Relaxed structures: MgTaVO6

In MgTaVO6, every Ta atom was replaced by P, Nb or Sb. Each began in the structure of MgTaVO6, and the atoms and the lattice relaxed within its symmetry.

MgTaVO6 (Cm), relaxed in HSE06 (VASP):
{"group": "Cm", "cell": {"a": 9.517, "b": 3.645, "c": 6.661, "beta": 114.19}, "sites": [["Mg", "2a", 0.4864, 0.5, 0.9947], ["O", "2a", 0.02, 0, 0.7188], ["O", "2a", 0.167, 0.5, 0.1172], ["O", "2a", 0.1951, 0.5, 0.5537], ["O", "2a", 0.3059, 0, 0.4239], ["O", "2a", 0.3536, 0, 0.902], ["O", "2a", 0.4734, 0.5, 0.2962], ["Ta", "2a", 0.1833, 0, 0.6405], ["V", "2a", 0.3153, 0.5, 0.3528]]}

MgTaVO6 (Cm), relaxed in LDA+U (SIESTA):
{"group": "Cm", "cell": {"a": 9.448, "b": 3.624, "c": 6.571, "beta": 115.39}, "sites": [["Mg", "2a", 0.4956, 0.5, 0.0009], ["O", "2a", 0.011, 0, 0.7071], ["O", "2a", 0.1621, 0.5, 0.1095], ["O", "2a", 0.194, 0.5, 0.5523], ["O", "2a", 0.3054, 0, 0.4252], ["O", "2a", 0.3538, 0, 0.9091], ["O", "2a", 0.4783, 0.5, 0.2981], ["Ta", "2a", 0.1811, 0, 0.6392], ["V", "2a", 0.3185, 0.5, 0.3586]]}

MgVPO6 (Cm), unstable to distortion according to a learned potential, relaxed in HSE06 (VASP):
{"group": "Cm", "cell": {"a": 9.828, "b": 3.525, "c": 6.407, "beta": 100.4}, "sites": [["Mg", "2a", 0.0145, 0, 0.042], ["O", "2a", 0.1049, 0, 0.7778], ["O", "2a", 0.1198, 0.5, 0.1502], ["O", "2a", 0.2435, 0, 0.369], ["O", "2a", 0.2479, 0.5, 0.567], ["O", "2a", 0.3808, 0, 0.8613], ["O", "2a", 0.391, 0.5, 0.2465], ["P", "2a", 0.254, 0.5, 0.3115], ["V", "2a", 0.2437, 0, 0.6747]]}

MgVPO6 (Cm), unstable to distortion according to a learned potential, relaxed in PBEsol (VASP):
{"group": "Cm", "cell": {"a": 9.673, "b": 3.519, "c": 6.428, "beta": 101.43}, "sites": [["Mg", "2a", 0.0138, 0, 0.0375], ["O", "2a", 0.0911, 0, 0.7643], ["O", "2a", 0.1257, 0.5, 0.1383], ["O", "2a", 0.2459, 0.5, 0.5677], ["O", "2a", 0.2467, 0, 0.3705], ["O", "2a", 0.3748, 0, 0.8741], ["O", "2a", 0.4043, 0.5, 0.2614], ["P", "2a", 0.2599, 0.5, 0.3123], ["V", "2a", 0.2378, 0, 0.6739]]}

MgVPO6 (Cm), unstable to distortion according to a learned potential, relaxed in r2SCAN (VASP):
{"group": "Cm", "cell": {"a": 9.558, "b": 3.526, "c": 6.391, "beta": 101.76}, "sites": [["Mg", "2a", 0.0148, 0, 0.0379], ["O", "2a", 0.0842, 0, 0.7575], ["O", "2a", 0.1295, 0.5, 0.1357], ["O", "2a", 0.2446, 0.5, 0.5663], ["O", "2a", 0.2492, 0, 0.3701], ["O", "2a", 0.3712, 0, 0.8787], ["O", "2a", 0.409, 0.5, 0.2677], ["P", "2a", 0.2628, 0.5, 0.3135], ["V", "2a", 0.2347, 0, 0.6726]]}

MgVPO6 (Cm), unstable to distortion according to a learned potential, relaxed in LDA+U (SIESTA):
{"group": "Cm", "cell": {"a": 9.187, "b": 3.499, "c": 6.354, "beta": 103.54}, "sites": [["Mg", "2a", 0.0138, 0, 0.0339], ["O", "2a", 0.0643, 0, 0.742], ["O", "2a", 0.1378, 0.5, 0.1204], ["O", "2a", 0.2373, 0.5, 0.565], ["O", "2a", 0.2572, 0, 0.3737], ["O", "2a", 0.3623, 0, 0.8903], ["O", "2a", 0.4306, 0.5, 0.2896], ["P", "2a", 0.2726, 0.5, 0.3164], ["V", "2a", 0.2241, 0, 0.6687]]}

MgNbVO6 (Cm), relaxed in PBEsol (VASP):
{"group": "Cm", "cell": {"a": 9.518, "b": 3.611, "c": 6.675, "beta": 114.64}, "sites": [["Mg", "2a", 0.4953, 0.5, 0.002], ["Nb", "2a", 0.1826, 0, 0.6438], ["O", "2a", 0.0176, 0, 0.7159], ["O", "2a", 0.1615, 0.5, 0.1124], ["O", "2a", 0.1927, 0.5, 0.5499], ["O", "2a", 0.3078, 0, 0.4249], ["O", "2a", 0.3539, 0, 0.9037], ["O", "2a", 0.4732, 0.5, 0.2942], ["V", "2a", 0.3154, 0.5, 0.3531]]}

MgNbVO6 (Cm), relaxed in r2SCAN (VASP):
{"group": "Cm", "cell": {"a": 9.532, "b": 3.612, "c": 6.687, "beta": 114.32}, "sites": [["Mg", "2a", 0.4954, 0.5, 0.0026], ["Nb", "2a", 0.1833, 0, 0.6461], ["O", "2a", 0.0188, 0, 0.7183], ["O", "2a", 0.1611, 0.5, 0.1117], ["O", "2a", 0.1932, 0.5, 0.5506], ["O", "2a", 0.308, 0, 0.4235], ["O", "2a", 0.3536, 0, 0.9039], ["O", "2a", 0.4724, 0.5, 0.2928], ["V", "2a", 0.3144, 0.5, 0.3504]]}

MgNbVO6 (Cm), relaxed in LDA+U (SIESTA):
{"group": "Cm", "cell": {"a": 9.461, "b": 3.613, "c": 6.58, "beta": 115.31}, "sites": [["Mg", "2a", 0.4997, 0.5, 0.005], ["Nb", "2a", 0.1812, 0, 0.6423], ["O", "2a", 0.0106, 0, 0.7075], ["O", "2a", 0.1607, 0.5, 0.1083], ["O", "2a", 0.1935, 0.5, 0.55], ["O", "2a", 0.3061, 0, 0.424], ["O", "2a", 0.3542, 0, 0.9092], ["O", "2a", 0.4764, 0.5, 0.2964], ["V", "2a", 0.3176, 0.5, 0.3573]]}

MgVSbO6 (Cm), relaxed in HSE06 (VASP):
{"group": "Cm", "cell": {"a": 9.534, "b": 3.727, "c": 6.517, "beta": 114.58}, "sites": [["Mg", "2a", 0.467, 0.5, 0.9776], ["O", "2a", 0.0102, 0, 0.7069], ["O", "2a", 0.1811, 0.5, 0.1182], ["O", "2a", 0.2006, 0.5, 0.5599], ["O", "2a", 0.3009, 0, 0.4297], ["O", "2a", 0.3558, 0, 0.9078], ["O", "2a", 0.4844, 0.5, 0.307], ["Sb", "2a", 0.1791, 0, 0.6289], ["V", "2a", 0.3209, 0.5, 0.364]]}

MgVSbO6 (Cm), relaxed in r2SCAN (VASP):
{"group": "Cm", "cell": {"a": 9.525, "b": 3.713, "c": 6.534, "beta": 115.13}, "sites": [["Mg", "2a", 0.476, 0.5, 0.9844], ["O", "2a", 0.0086, 0, 0.7058], ["O", "2a", 0.1745, 0.5, 0.1117], ["O", "2a", 0.1985, 0.5, 0.5572], ["O", "2a", 0.3009, 0, 0.4291], ["O", "2a", 0.3578, 0, 0.9111], ["O", "2a", 0.4848, 0.5, 0.3068], ["Sb", "2a", 0.1794, 0, 0.6312], ["V", "2a", 0.3196, 0.5, 0.3627]]}

MgVSbO6 (Cm), relaxed in LDA+U (SIESTA):
{"group": "Cm", "cell": {"a": 9.508, "b": 3.695, "c": 6.531, "beta": 116.08}, "sites": [["Mg", "2a", 0.4901, 0.5, 0.9969], ["O", "2a", 0.0012, 0, 0.7007], ["O", "2a", 0.1687, 0.5, 0.1016], ["O", "2a", 0.198, 0.5, 0.5495], ["O", "2a", 0.299, 0, 0.4218], ["O", "2a", 0.3626, 0, 0.9242], ["O", "2a", 0.4825, 0.5, 0.3055], ["Sb", "2a", 0.1804, 0, 0.6396], ["V", "2a", 0.3174, 0.5, 0.3601]]}
